Relaxed structures: Ni5SiAs

In Ni5SiAs, every Ni atom was replaced by Fe, Pd or Pt. Each began in the structure of Ni5SiAs, and the atoms and the lattice relaxed within its symmetry.

Ni5SiAs (P4/mmm), relaxed in PBEsol (our DFT code):
{"group": "P4/mmm", "cell": {"a": 3.566, "c": 6.317}, "sites": [["As", "1b", 0, 0, 0.5], ["Ni", "1a", 0, 0, 0], ["Ni", "4i", 0, 0.5, 0.2619], ["Si", "1c", 0.5, 0.5, 0]]}

Pd5SiAs (P4/mmm), unstable to distortion according to a learned potential, relaxed in LDA (VASP):
{"group": "P4/mmm", "cell": {"a": 3.874, "c": 6.819}, "sites": [["As", "1b", 0, 0, 0.5], ["Pd", "1a", 0, 0, 0], ["Pd", "4i", 0, 0.5, 0.2722], ["Si", "1c", 0.5, 0.5, 0]]}

Pd5SiAs (P4/mmm), unstable to distortion according to a learned potential, relaxed in r2SCAN (our DFT code):
{"group": "P4/mmm", "cell": {"a": 3.934, "c": 6.869}, "sites": [["As", "1b", 0, 0, 0.5], ["Pd", "1a", 0, 0, 0], ["Pd", "4i", 0, 0.5, 0.2719], ["Si", "1c", 0.5, 0.5, 0]]}

Pd5SiAs (P4/mmm), unstable to distortion according to a learned potential, relaxed in HSE06 (our DFT code):
{"group": "P4/mmm", "cell": {"a": 3.92, "c": 6.859}, "sites": [["As", "1b", 0, 0, 0.5], ["Pd", "1a", 0, 0, 0], ["Pd", "4i", 0, 0.5, 0.2753], ["Si", "1c", 0.5, 0.5, 0]]}

Pt5SiAs (P4/mmm), unstable to distortion according to a learned potential, relaxed in LDA (VASP):
{"group": "P4/mmm", "cell": {"a": 3.878, "c": 7.107}, "sites": [["As", "1b", 0, 0, 0.5], ["Pt", "1a", 0, 0, 0], ["Pt", "4i", 0, 0.5, 0.2691], ["Si", "1c", 0.5, 0.5, 0]]}

Pt5SiAs (P4/mmm), unstable to distortion according to a learned potential, relaxed in r2SCAN (our DFT code):
{"group": "P4/mmm", "cell": {"a": 3.91, "c": 7.15}, "sites": [["As", "1b", 0, 0, 0.5], ["Pt", "1a", 0, 0, 0], ["Pt", "4i", 0, 0.5, 0.269], ["Si", "1c", 0.5, 0.5, 0]]}

Pt5SiAs (P4/mmm), unstable to distortion according to a learned potential, relaxed in HSEsol (our DFT code):
{"group": "P4/mmm", "cell": {"a": 3.882, "c": 7.017}, "sites": [["As", "1b", 0, 0, 0.5], ["Pt", "1a", 0, 0, 0], ["Pt", "4i", 0, 0.5, 0.2732], ["Si", "1c", 0.5, 0.5, 0]]}

Pt5SiAs (P4/mmm), unstable to distortion according to a learned potential, relaxed in HSE06 (our DFT code):
{"group": "P4/mmm", "cell": {"a": 3.91, "c": 7.068}, "sites": [["As", "1b", 0, 0, 0.5], ["Pt", "1a", 0, 0, 0], ["Pt", "4i", 0, 0.5, 0.2732], ["Si", "1c", 0.5, 0.5, 0]]}

Pt5SiAs (P4/mmm), held on the lattice of Ni5SiAs, relaxed in PBEsol (our DFT code):
{"group": "P4/mmm", "cell": {"a": 3.566, "c": 6.317}, "sites": [["As", "1b", 0, 0, 0.5], ["Pt", "1a", 0, 0, 0], ["Pt", "4i", 0, 0.5, 0.277], ["Si", "1c", 0.5, 0.5, 0]]}

Pt5SiAs (P4/mmm), held on the lattice of Ni5SiAs, relaxed in LDA (VASP):
{"group": "P4/mmm", "cell": {"a": 3.533, "c": 6.285}, "sites": [["As", "1b", 0, 0, 0.5], ["Pt", "1a", 0, 0, 0], ["Pt", "4i", 0, 0.5, 0.2768], ["Si", "1c", 0.5, 0.5, 0]]}

Pt5SiAs (P4/mmm), held on the lattice of Ni5SiAs, relaxed in r2SCAN (our DFT code):
{"group": "P4/mmm", "cell": {"a": 3.583, "c": 6.31}, "sites": [["As", "1b", 0, 0, 0.5], ["Pt", "1a", 0, 0, 0], ["Pt", "4i", 0, 0.5, 0.2772], ["Si", "1c", 0.5, 0.5, 0]]}

Pt5SiAs (P4/mmm), held on the lattice of Ni5SiAs, relaxed in HSE06 (our DFT code):
{"group": "P4/mmm", "cell": {"a": 3.573, "c": 6.293}, "sites": [["As", "1b", 0, 0, 0.5], ["Pt", "1a", 0, 0, 0], ["Pt", "4i", 0, 0.5, 0.278], ["Si", "1c", 0.5, 0.5, 0]]}
